Relaxed structures: SnS2

Shear strain was applied to SnS2 between [001] and [110]. The strain is the decrease of the right angle between them, in hundredths of a radian. Only the atoms relaxed in the strained cells.

SnS2 (Fd-3m), relaxed in HSE06 (VASP):
{"group": "Fd-3m", "origin": 2, "cell": {"a": 10.414}, "sites": [["S", "32e", 0.0038, 0.0038, 0.2462], ["Sn", "16c", 0, 0, 0]]}

SnS2 (Fd-3m), +1.2% shear strain between [001] and [110], relaxed in HSE06 (VASP):
{"group": "C2/m", "cell": {"a": 12.682, "b": 7.364, "c": 7.364, "beta": 124.81}, "sites": [["S", "4i", 0.2458, 0, 0.7378], ["S", "4i", 0.2467, 0, 0.2538], ["S", "8j", 0.0038, 0.2425, 0.2542], ["Sn", "2a", 0, 0, 0], ["Sn", "2c", 0, 0, 0.5], ["Sn", "4f", 0.25, 0.25, 0.5]]}

SnS2 (Fd-3m), +1.2% shear strain between [001] and [110], relaxed in PBEsol (VASP):
{"group": "C2/m", "cell": {"a": 12.61, "b": 7.322, "c": 7.322, "beta": 124.81}, "sites": [["S", "4i", 0.2479, 0, 0.7443], ["S", "4i", 0.2489, 0, 0.2516], ["S", "8j", 0.0016, 0.2468, 0.2521], ["Sn", "2a", 0, 0, 0], ["Sn", "2c", 0, 0, 0.5], ["Sn", "4f", 0.25, 0.25, 0.5]]}

SnS2 (Fd-3m), +1.2% shear strain between [001] and [110], relaxed in r2SCAN (VASP):
{"group": "C2/m", "cell": {"a": 12.704, "b": 7.376, "c": 7.377, "beta": 124.81}, "sites": [["S", "4i", 0.2466, 0, 0.7402], ["S", "4i", 0.2475, 0, 0.253], ["S", "8j", 0.003, 0.2441, 0.2534], ["Sn", "2a", 0, 0, 0], ["Sn", "2c", 0, 0, 0.5], ["Sn", "4f", 0.25, 0.25, 0.5]]}

SnS2 (Fd-3m), +2.4% shear strain between [001] and [110], relaxed in HSE06 (VASP):
{"group": "C2/m", "cell": {"a": 12.61, "b": 7.364, "c": 7.364, "beta": 124.35}, "sites": [["S", "4i", 0.2454, 0, 0.7369], ["S", "4i", 0.2471, 0, 0.2538], ["S", "8j", 0.0038, 0.2425, 0.2546], ["Sn", "2a", 0, 0, 0], ["Sn", "2c", 0, 0, 0.5], ["Sn", "4f", 0.25, 0.25, 0.5]]}

SnS2 (Fd-3m), +2.4% shear strain between [001] and [110], relaxed in PBEsol (VASP):
{"group": "C2/m", "cell": {"a": 12.538, "b": 7.322, "c": 7.322, "beta": 124.35}, "sites": [["S", "4i", 0.2475, 0, 0.7433], ["S", "4i", 0.2493, 0, 0.2516], ["S", "8j", 0.0016, 0.2468, 0.2525], ["Sn", "2a", 0, 0, 0], ["Sn", "2c", 0, 0, 0.5], ["Sn", "4f", 0.25, 0.25, 0.5]]}

SnS2 (Fd-3m), +2.4% shear strain between [001] and [110], relaxed in r2SCAN (VASP):
{"group": "C2/m", "cell": {"a": 12.632, "b": 7.376, "c": 7.377, "beta": 124.35}, "sites": [["S", "4i", 0.2461, 0, 0.7392], ["S", "4i", 0.248, 0, 0.253], ["S", "8j", 0.003, 0.2441, 0.2538], ["Sn", "2a", 0, 0, 0], ["Sn", "2c", 0, 0, 0.5], ["Sn", "4f", 0.25, 0.25, 0.5]]}

SnS2 (Fd-3m), +3.6% shear strain between [001] and [110], relaxed in HSE06 (VASP):
{"group": "C2/m", "cell": {"a": 12.538, "b": 7.364, "c": 7.365, "beta": 123.88}, "sites": [["S", "4i", 0.245, 0, 0.736], ["S", "4i", 0.2476, 0, 0.2538], ["S", "8j", 0.0038, 0.2425, 0.255], ["Sn", "2a", 0, 0, 0], ["Sn", "2c", 0, 0, 0.5], ["Sn", "4f", 0.25, 0.25, 0.5]]}

SnS2 (Fd-3m), +3.6% shear strain between [001] and [110], relaxed in PBEsol (VASP):
{"group": "C2/m", "cell": {"a": 12.467, "b": 7.322, "c": 7.323, "beta": 123.88}, "sites": [["S", "4i", 0.247, 0, 0.7424], ["S", "4i", 0.2498, 0, 0.2517], ["S", "8j", 0.0016, 0.2468, 0.253], ["Sn", "2a", 0, 0, 0], ["Sn", "2c", 0, 0, 0.5], ["Sn", "4f", 0.25, 0.25, 0.5]]}
